Relaxed structures: CuAgB2S4

Biaxial strain was applied to CuAgB2S4 in the (100) plane. Positive strain is tensile. The atoms and the rest of the lattice relaxed, so that the only stress is the imposed one.

CuAgB2S4 (I-4), relaxed in PBEsol+U (VASP):
{"group": "I-4", "cell": {"a": 5.167, "c": 8.847}, "sites": [["Ag", "2c", 0, 0.5, 0.25], ["B", "2b", 0, 0, 0.5], ["B", "2d", 0, 0.5, 0.75], ["Cu", "2a", 0, 0, 0], ["S", "8g", 0.1806, 0.7389, 0.6189]]}

CuAgB2S4 (I-4), relaxed in r2SCANh (our DFT code):
{"group": "I-4", "cell": {"a": 5.239, "c": 8.821}, "sites": [["Ag", "2c", 0, 0.5, 0.25], ["B", "2b", 0, 0, 0.5], ["B", "2d", 0, 0.5, 0.75], ["Cu", "2a", 0, 0, 0], ["S", "8g", 0.1769, 0.739, 0.619]]}

CuAgB2S4 (I-4), -1.2% biaxial strain in the (100) plane, relaxed in HSE06 (our DFT code):
{"group": "C2", "cell": {"a": 7.433, "b": 8.691, "c": 5.194, "beta": 134.28}, "sites": [["Ag", "2b", 0, 0.7532, 0.5], ["B", "2a", 0, 0.5006, 0], ["B", "2b", 0, 0.2492, 0.5], ["Cu", "2a", 0, 0.9972, 0], ["S", "4c", 0.1733, 0.3807, 0.9132], ["S", "4c", 0.2399, 0.1192, 0.5638]]}

CuAgB2S4 (I-4), -1.2% biaxial strain in the (100) plane, relaxed in PBEsol (our DFT code):
{"group": "C2", "cell": {"a": 7.282, "b": 8.799, "c": 5.085, "beta": 134.24}, "sites": [["Ag", "2b", 0, 0.7534, 0.5], ["B", "2a", 0, 0.5008, 0], ["B", "2b", 0, 0.2492, 0.5], ["Cu", "2a", 0, 0.9968, 0], ["S", "4c", 0.18, 0.3813, 0.9182], ["S", "4c", 0.2382, 0.1187, 0.555]]}

CuAgB2S4 (I-4), -1.2% biaxial strain in the (100) plane, relaxed in r2SCAN (our DFT code):
{"group": "C2", "cell": {"a": 7.393, "b": 8.763, "c": 5.165, "beta": 134.26}, "sites": [["Ag", "2b", 0, 0.7533, 0.5], ["B", "2a", 0, 0.5006, 0], ["B", "2b", 0, 0.2492, 0.5], ["Cu", "2a", 0, 0.9972, 0], ["S", "4c", 0.1768, 0.3812, 0.9152], ["S", "4c", 0.2383, 0.1187, 0.5585]]}

CuAgB2S4 (I-4), -1.2% biaxial strain in the (100) plane, relaxed in PBEsol+U (VASP):
{"group": "C2", "cell": {"a": 7.311, "b": 8.739, "c": 5.106, "beta": 134.25}, "sites": [["Ag", "2b", 0, 0.7534, 0.5], ["B", "2a", 0, 0.5008, 0], ["B", "2b", 0, 0.2491, 0.5], ["Cu", "2a", 0, 0.9968, 0], ["S", "4c", 0.1789, 0.3812, 0.9177], ["S", "4c", 0.2388, 0.1188, 0.5567]]}

CuAgB2S4 (I-4), -1.2% biaxial strain in the (100) plane, relaxed in r2SCAN+D4 (our DFT code):
{"group": "C2", "cell": {"a": 7.367, "b": 8.724, "c": 5.146, "beta": 134.25}, "sites": [["Ag", "2b", 0, 0.7533, 0.5], ["B", "2a", 0, 0.5006, 0], ["B", "2b", 0, 0.2492, 0.5], ["Cu", "2a", 0, 0.997, 0], ["S", "4c", 0.1772, 0.3813, 0.9155], ["S", "4c", 0.2382, 0.1186, 0.5579]]}

CuAgB2S4 (I-4), -1.2% biaxial strain in the (100) plane, relaxed in r2SCANh (our DFT code):
{"group": "C2", "cell": {"a": 7.408, "b": 8.715, "c": 5.176, "beta": 134.27}, "sites": [["Ag", "2b", 0, 0.7533, 0.5], ["B", "2a", 0, 0.5006, 0], ["B", "2b", 0, 0.2492, 0.5], ["Cu", "2a", 0, 0.9972, 0], ["S", "4c", 0.1754, 0.381, 0.9144], ["S", "4c", 0.2389, 0.1188, 0.5605]]}

CuAgB2S4 (I-4), +1.2% biaxial strain in the (100) plane, relaxed in HSE06 (our DFT code):
{"group": "C2", "cell": {"a": 7.432, "b": 8.902, "c": 5.194, "beta": 134.29}, "sites": [["Ag", "2b", 0, 0.2471, 0.5], ["B", "2a", 0, 0.4995, 0], ["B", "2b", 0, 0.7507, 0.5], ["Cu", "2a", 0, 0.0024, 0], ["S", "4c", 0.1733, 0.6196, 0.9135], ["S", "4c", 0.2401, 0.8806, 0.5642]]}

CuAgB2S4 (I-4), +1.2% biaxial strain in the (100) plane, relaxed in PBEsol (our DFT code):
{"group": "C2", "cell": {"a": 7.271, "b": 9.013, "c": 5.079, "beta": 134.24}, "sites": [["Ag", "2b", 0, 0.2469, 0.5], ["B", "2a", 0, 0.4993, 0], ["B", "2b", 0, 0.7507, 0.5], ["Cu", "2a", 0, 0.0028, 0], ["S", "4c", 0.1804, 0.6189, 0.9188], ["S", "4c", 0.2384, 0.8812, 0.555]]}

CuAgB2S4 (I-4), +1.2% biaxial strain in the (100) plane, relaxed in r2SCAN (our DFT code):
{"group": "C2", "cell": {"a": 7.387, "b": 8.976, "c": 5.162, "beta": 134.26}, "sites": [["Ag", "2b", 0, 0.247, 0.5], ["B", "2a", 0, 0.4996, 0], ["B", "2b", 0, 0.7507, 0.5], ["Cu", "2a", 0, 0.0025, 0], ["S", "4c", 0.1771, 0.619, 0.9157], ["S", "4c", 0.2385, 0.8812, 0.5586]]}

CuAgB2S4 (I-4), +1.2% biaxial strain in the (100) plane, relaxed in PBEsol+U (VASP):
{"group": "C2", "cell": {"a": 7.302, "b": 8.952, "c": 5.1, "beta": 134.26}, "sites": [["Ag", "2b", 0, 0.2469, 0.5], ["B", "2a", 0, 0.4993, 0], ["B", "2b", 0, 0.7508, 0.5], ["Cu", "2a", 0, 0.0029, 0], ["S", "4c", 0.1792, 0.6191, 0.9182], ["S", "4c", 0.239, 0.881, 0.5568]]}

CuAgB2S4 (I-4), +1.2% biaxial strain in the (100) plane, relaxed in r2SCAN+D4 (our DFT code):
{"group": "C2", "cell": {"a": 7.36, "b": 8.936, "c": 5.142, "beta": 134.25}, "sites": [["Ag", "2b", 0, 0.2469, 0.5], ["B", "2a", 0, 0.4995, 0], ["B", "2b", 0, 0.7507, 0.5], ["Cu", "2a", 0, 0.0026, 0], ["S", "4c", 0.1775, 0.6189, 0.9159], ["S", "4c", 0.2383, 0.8812, 0.558]]}

CuAgB2S4 (I-4), +1.2% biaxial strain in the (100) plane, relaxed in r2SCANh (our DFT code):
{"group": "C2", "cell": {"a": 7.405, "b": 8.927, "c": 5.174, "beta": 134.27}, "sites": [["Ag", "2b", 0, 0.247, 0.5], ["B", "2a", 0, 0.4996, 0], ["B", "2b", 0, 0.7507, 0.5], ["Cu", "2a", 0, 0.0025, 0], ["S", "4c", 0.1756, 0.6192, 0.9147], ["S", "4c", 0.239, 0.881, 0.5608]]}

CuAgB2S4 (I-4), +2.4% biaxial strain in the (100) plane, relaxed in HSE06 (our DFT code):
{"group": "C2", "cell": {"a": 7.432, "b": 9.008, "c": 5.132, "beta": 133.59}, "sites": [["Ag", "2b", 0, 0.2444, 0.5], ["B", "2a", 0, 0.4992, 0], ["B", "2b", 0, 0.7513, 0.5], ["Cu", "2a", 0, 0.0045, 0], ["S", "4c", 0.1722, 0.6198, 0.9124], ["S", "4c", 0.2401, 0.8806, 0.563]]}

CuAgB2S4 (I-4), +2.4% biaxial strain in the (100) plane, relaxed in PBEsol (our DFT code):
{"group": "C2", "cell": {"a": 7.265, "b": 9.12, "c": 5.011, "beta": 133.49}, "sites": [["Ag", "2b", 0, 0.2441, 0.5], ["B", "2a", 0, 0.4988, 0], ["B", "2b", 0, 0.7513, 0.5], ["Cu", "2a", 0, 0.0053, 0], ["S", "4c", 0.1792, 0.6191, 0.9177], ["S", "4c", 0.2384, 0.8811, 0.5535]]}

CuAgB2S4 (I-4), +2.4% biaxial strain in the (100) plane, relaxed in r2SCAN (our DFT code):
{"group": "C2", "cell": {"a": 7.384, "b": 9.083, "c": 5.097, "beta": 133.53}, "sites": [["Ag", "2b", 0, 0.2442, 0.5], ["B", "2a", 0, 0.4993, 0], ["B", "2b", 0, 0.7512, 0.5], ["Cu", "2a", 0, 0.0047, 0], ["S", "4c", 0.176, 0.6192, 0.9147], ["S", "4c", 0.2385, 0.8811, 0.5572]]}

CuAgB2S4 (I-4), +2.4% biaxial strain in the (100) plane, relaxed in PBEsol+U (VASP):
{"group": "C2", "cell": {"a": 7.297, "b": 9.058, "c": 5.033, "beta": 133.51}, "sites": [["Ag", "2b", 0, 0.244, 0.5], ["B", "2a", 0, 0.4988, 0], ["B", "2b", 0, 0.7514, 0.5], ["Cu", "2a", 0, 0.0054, 0], ["S", "4c", 0.178, 0.6192, 0.917], ["S", "4c", 0.2391, 0.8809, 0.5554]]}

CuAgB2S4 (I-4), +2.4% biaxial strain in the (100) plane, relaxed in r2SCAN+D4 (our DFT code):
{"group": "C2", "cell": {"a": 7.355, "b": 9.042, "c": 5.076, "beta": 133.51}, "sites": [["Ag", "2b", 0, 0.2441, 0.5], ["B", "2a", 0, 0.4992, 0], ["B", "2b", 0, 0.7513, 0.5], ["Cu", "2a", 0, 0.0049, 0], ["S", "4c", 0.1764, 0.6191, 0.9149], ["S", "4c", 0.2384, 0.8812, 0.5566]]}

CuAgB2S4 (I-4), +2.4% biaxial strain in the (100) plane, relaxed in r2SCANh (our DFT code):
{"group": "C2", "cell": {"a": 7.402, "b": 9.033, "c": 5.11, "beta": 133.55}, "sites": [["Ag", "2b", 0, 0.2443, 0.5], ["B", "2a", 0, 0.4993, 0], ["B", "2b", 0, 0.7512, 0.5], ["Cu", "2a", 0, 0.0046, 0], ["S", "4c", 0.1745, 0.6194, 0.9137], ["S", "4c", 0.2391, 0.881, 0.5595]]}

CuAgB2S4 (I-4), +2.4% biaxial strain in the (100) plane, relaxed in LDA (CP2K):
{"group": "C2", "cell": {"a": 7.206, "b": 9.093, "c": 4.97, "beta": 133.49}, "sites": [["Ag", "2b", 0, 0.2442, 0.5], ["B", "2a", 0, 0.4988, 0], ["B", "2b", 0, 0.7514, 0.5], ["Cu", "2a", 0, 0.0054, 0], ["S", "4c", 0.1802, 0.619, 0.9184], ["S", "4c", 0.2382, 0.8811, 0.552]]}

CuAgB2S4 (I-4), +2.4% biaxial strain in the (100) plane, other dimensions held, relaxed in HSE06 (our DFT code):
{"group": "C2", "cell": {"a": 7.524, "b": 9.008, "c": 5.257, "beta": 134.32}, "sites": [["Ag", "2b", 0, 0.7527, 0.5], ["B", "2a", 0, 0.5002, 0], ["B", "2b", 0, 0.2494, 0.5], ["Cu", "2a", 0, 0.9981, 0], ["S", "4c", 0.1718, 0.3802, 0.4311], ["S", "4c", 0.2405, 0.1197, 0.9148]]}

CuAgB2S4 (I-4), +2.4% biaxial strain in the (100) plane, other dimensions held, relaxed in PBEsol (our DFT code):
{"group": "C2", "cell": {"a": 7.367, "b": 9.12, "c": 5.147, "beta": 134.32}, "sites": [["Ag", "2b", 0, 0.7527, 0.5], ["B", "2a", 0, 0.5004, 0], ["B", "2b", 0, 0.2494, 0.5], ["Cu", "2a", 0, 0.9977, 0], ["S", "4c", 0.1796, 0.3809, 0.4407], ["S", "4c", 0.2387, 0.1191, 0.9209]]}

CuAgB2S4 (I-4), +2.4% biaxial strain in the (100) plane, other dimensions held, relaxed in r2SCAN (our DFT code):
{"group": "C2", "cell": {"a": 7.482, "b": 9.083, "c": 5.228, "beta": 134.32}, "sites": [["Ag", "2b", 0, 0.7527, 0.5], ["B", "2a", 0, 0.5001, 0], ["B", "2b", 0, 0.2494, 0.5], ["Cu", "2a", 0, 0.9981, 0], ["S", "4c", 0.1759, 0.3808, 0.4368], ["S", "4c", 0.2388, 0.1191, 0.9173]]}

CuAgB2S4 (I-4), +2.4% biaxial strain in the (100) plane, other dimensions held, relaxed in PBEsol+U (VASP):
{"group": "C2", "cell": {"a": 7.397, "b": 9.058, "c": 5.168, "beta": 134.32}, "sites": [["Ag", "2b", 0, 0.7528, 0.5], ["B", "2a", 0, 0.5004, 0], ["B", "2b", 0, 0.2494, 0.5], ["Cu", "2a", 0, 0.9976, 0], ["S", "4c", 0.1781, 0.3806, 0.4385], ["S", "4c", 0.2395, 0.1193, 0.9203]]}

CuAgB2S4 (I-4), +2.4% biaxial strain in the (100) plane, other dimensions held, relaxed in r2SCAN+D4 (our DFT code):
{"group": "C2", "cell": {"a": 7.455, "b": 9.042, "c": 5.209, "beta": 134.32}, "sites": [["Ag", "2b", 0, 0.7527, 0.5], ["B", "2a", 0, 0.5002, 0], ["B", "2b", 0, 0.2494, 0.5], ["Cu", "2a", 0, 0.9979, 0], ["S", "4c", 0.1763, 0.3809, 0.4374], ["S", "4c", 0.2387, 0.119, 0.9176]]}

CuAgB2S4 (I-4), +2.4% biaxial strain in the (100) plane, other dimensions held, relaxed in r2SCANh (our DFT code):
{"group": "C2", "cell": {"a": 7.499, "b": 9.033, "c": 5.239, "beta": 134.32}, "sites": [["Ag", "2b", 0, 0.7527, 0.5], ["B", "2a", 0, 0.5002, 0], ["B", "2b", 0, 0.2494, 0.5], ["Cu", "2a", 0, 0.9981, 0], ["S", "4c", 0.1742, 0.3806, 0.4345], ["S", "4c", 0.2395, 0.1193, 0.9162]]}
